Relaxed structures: SnGeSiN4

The amount of C in SnGeSiN4 was varied, by putting it in place of one N atom (site 8 of 8) in cells of 28 and 14 atoms. In each cell the atoms and the lattice relaxed.

C substituting for N (site 8 of 8) in SnGeSiN4 (Pm), 6.25% C, spin-polarized, relaxed in PBEsol:
28
Lattice="0 6.2925 0 4.126 0 6.9002 4.2044 3.1463 -6.9465" pbc="T T T"
N 2.92 4.707 -4.674
N 2.92 7.878 -4.674
Ge 3.822 6.293 -4.277
Ge 3.843 3.146 -4.223
N 4.299 3.146 -2.452
N 4.289 6.293 -2.518
N 6.859 4.708 -2.279
N 6.859 7.877 -2.279
Ge 5.942 6.293 -1.702
Ge 5.959 3.146 -1.643
Sn 2.716 6.293 -1.253
Sn 2.716 3.146 -1.199
N 3.107 1.553 -0.09
N 3.107 4.739 -0.09
C 5.68 6.293 0.231
N 5.712 3.146 0.256
Si 5.603 4.671 1.208
Si 5.603 7.914 1.208
N 1.191 3.146 1.745
Sn 2.412 1.573 1.818
Sn 2.412 4.72 1.818
N 1.2 6.293 1.798
N 4.338 1.613 2.435
N 4.338 4.679 2.435
Si 4.361 1.577 4.167
Si 4.361 4.715 4.167
N 5.031 3.146 4.726
N 5.026 6.293 4.696

C substituting for N (site 8 of 8) in SnGeSiN4 (Pm), 12.5% C, spin-polarized, relaxed in PBEsol:
14
Lattice="0 3.1662 0 -4.093 0 -6.9471 -4.2218 0 7.0242" pbc="T T T"
N -5.373 1.583 -4.638
Ge -4.469 0 -4.214
N -4.022 0 -2.447
N -1.46 1.583 -2.277
Ge -2.353 0 -1.646
Sn -5.589 0 -1.174
N -5.23 1.583 -0.024
C -2.637 0 0.299
Si -2.736 1.583 1.303
N -7.127 0 1.875
Sn -5.92 1.583 1.897
N -4.002 1.583 2.528
Si -3.979 1.583 4.258
N -3.307 0 4.8
